Relaxed structures: Ti2SiGe

One point defect at a time was put into Ti2SiGe: Ti vacancy; Si-on-Ti antisite; Ge vacancy. The perfect cell has 28 atoms. Its lattice was held, and the atoms relaxed.

A neutral Ti vacancy in Ti2SiGe (C2/m), 28-atom cell, relaxed in r2SCAN (doubtful: the cell's symmetry or starting geometry may have kept it from a lower structure):
27
Lattice="0 7.5319 0 -3.8603 -3.7659 5.7118 8.1229 -3.7659 2.6562" pbc="T T T"
Ge 0.051 7.496 0.016
Ti 3.933 -1.841 1.392
Ti 1.189 1.883 1.385
Ti 4.007 1.868 1.356
Ge 5.251 0 2.713
Si 5.251 3.766 2.713
Ge -0.49 -0.001 2.812
Ge 2.328 3.802 2.754
Si 2.34 0.02 2.876
Si -0.584 3.732 2.941
Ti 6.568 1.841 4.034
Ti 6.494 -1.868 4.071
Ti -2.157 -1.871 4.236
Ti 0.748 -1.878 4.178
Ti 3.602 -1.907 4.175
Ti 0.675 1.871 4.246
Ti 3.611 1.922 4.184
Ti -2.23 1.878 4.304
Si -0.898 -3.732 5.541
Ge 4.756 -0.001 5.537
Ge 1.885 -3.765 5.601
Si 4.751 -3.757 5.575
Si 1.89 -0.009 5.563
Ge -0.992 0.001 5.67
Ti 3.03 -5.687 6.955
Ti 3.039 -1.859 6.963
Si 4.3 -3.786 8.262

A neutral Ti vacancy in Ti2SiGe (C2/m), 28-atom cell, relaxed in PBEsol (doubtful: the cell's symmetry or starting geometry may have kept it from a lower structure):
27
Lattice="0 7.5315 0 -3.7677 -3.7657 5.6273 8.02 -3.7657 2.679" pbc="T T T"
Ge 0.058 7.491 0.02
Ti 3.887 -1.853 1.398
Ti 1.18 1.883 1.378
Ti 3.959 1.873 1.366
Ge 5.19 0 2.717
Ge 2.303 3.806 2.735
Si 5.19 3.766 2.717
Ge -0.465 0 2.784
Si 2.341 0.008 2.811
Si -0.52 3.738 2.865
Ti 6.493 1.853 4.037
Ti 0.772 -1.876 4.122
Ti 6.422 -1.873 4.069
Ti -2.102 -1.872 4.181
Ti 3.583 -1.903 4.156
Ti 0.695 1.872 4.202
Ti 3.578 1.914 4.159
Ti -2.179 1.876 4.261
Si 4.737 -3.758 5.521
Si -0.887 -3.738 5.518
Si 1.876 -0.008 5.541
Ge 4.724 0 5.509
Ge 1.889 -3.765 5.554
Ge -0.942 0 5.599
Ti 3.035 -5.68 6.903
Ti 3.03 -1.863 6.906
Si 4.272 -3.774 8.251

A neutral Si-on-Ti antisite in Ti2SiGe (C2/m), 28-atom cell, relaxed in r2SCAN (doubtful: the cell's symmetry or starting geometry may have kept it from a lower structure):
28
Lattice="0 7.5319 0 -3.8603 -3.7659 5.7118 8.1229 -3.7659 2.6562" pbc="T T T"
Ti 3.972 1.838 1.343
Ti 3.831 -1.823 1.372
Ti 1.189 1.883 1.385
Si 1.189 5.649 1.385
Ge 8.077 -3.738 2.658
Ge 5.251 0 2.713
Si 5.251 3.766 2.713
Si 2.385 0.028 2.841
Ge 2.424 3.738 2.769
Ge -0.723 0.047 2.939
Si -0.679 3.709 3.017
Ti 0.786 -1.888 4.025
Ti 6.53 -1.838 4.084
Ti 6.67 1.823 4.054
Ti 3.689 -1.921 4.213
Ti 0.725 1.874 4.171
Ti 3.707 1.924 4.224
Ti -2.207 -1.874 4.311
Ti -2.268 1.888 4.457
Si 1.97 -0.022 5.418
Si -0.803 -3.709 5.465
Ge -0.759 -0.047 5.543
Ge 1.865 -3.757 5.56
Ge 4.776 -0.009 5.579
Si 4.671 -3.744 5.72
Ti 2.934 -5.69 6.914
Ti 2.952 -1.845 6.925
Si 4.255 -3.794 8.297

A neutral Si-on-Ti antisite in Ti2SiGe (C2/m), 28-atom cell, relaxed in PBEsol (doubtful: the cell's symmetry or starting geometry may have kept it from a lower structure):
28
Lattice="0 7.5315 0 -3.7677 -3.7657 5.6273 8.02 -3.7657 2.679" pbc="T T T"
Ti 3.917 1.837 1.348
Ti 3.795 -1.83 1.377
Ti 1.18 1.883 1.378
Si 1.18 5.649 1.378
Ge 7.985 -3.74 2.679
Ge 5.19 0 2.717
Si 5.19 3.766 2.717
Si 2.367 0.025 2.812
Ge 2.396 3.74 2.755
Ge -0.642 0.043 2.882
Si -0.608 3.717 2.955
Ti 0.807 -1.882 3.998
Ti 6.464 -1.837 4.087
Ti 6.586 1.83 4.058
Ti 0.742 1.871 4.142
Ti -2.149 -1.871 4.241
Ti 3.665 -1.911 4.189
Ti 3.669 1.914 4.194
Ti -2.214 1.882 4.385
Si -0.799 -3.717 5.429
Si 1.933 -0.019 5.436
Ge 1.878 -3.758 5.517
Ge -0.765 -0.043 5.502
Ge 4.735 -0.007 5.545
Si 4.68 -3.746 5.626
Ti 2.944 -5.68 6.869
Ti 2.948 -1.855 6.873
Si 4.246 -3.791 8.25

A neutral Ge vacancy in Ti2SiGe (C2/m), 28-atom cell, relaxed in r2SCAN (doubtful: the cell's symmetry or starting geometry may have kept it from a lower structure):
{"group": "C2/m", "cell": {"a": 13.788, "b": 7.532, "c": 9.391, "beta": 118.95}, "sites": [["Ge", "4i", 0.0718, 0.5, 0.4259], ["Ge", "4i", 0.1372, 0, 0.8552], ["Ge", "4i", 0.2152, 0.5, 0.2855], ["Si", "2b", 0, 0.5, 0], ["Si", "4i", 0.0724, 0, 0.426], ["Si", "4i", 0.1421, 0.5, 0.8588], ["Si", "4i", 0.198, 0, 0.2819], ["Ti", "4f", 0.25, 0.25, 0.5], ["Ti", "8j", 0.0334, 0.2492, 0.2126], ["Ti", "8j", 0.1077, 0.2529, 0.6413], ["Ti", "8j", 0.1805, 0.2446, 0.0744]]}

A neutral Ge vacancy in Ti2SiGe (C2/m), 28-atom cell, relaxed in PBEsol (doubtful: the cell's symmetry or starting geometry may have kept it from a lower structure):
{"group": "C2/m", "cell": {"a": 13.544, "b": 7.531, "c": 9.331, "beta": 119.09}, "sites": [["Ge", "4i", 0.0707, 0.5, 0.4238], ["Ge", "4i", 0.1385, 0, 0.8563], ["Ge", "4i", 0.2142, 0.5, 0.2848], ["Si", "2b", 0, 0.5, 0], ["Si", "4i", 0.0712, 0, 0.4282], ["Si", "4i", 0.1427, 0.5, 0.8586], ["Si", "4i", 0.2048, 0, 0.2833], ["Ti", "4f", 0.25, 0.25, 0.5], ["Ti", "8j", 0.0341, 0.2443, 0.2121], ["Ti", "8j", 0.1076, 0.2522, 0.6418], ["Ti", "8j", 0.1799, 0.2449, 0.0734]]}
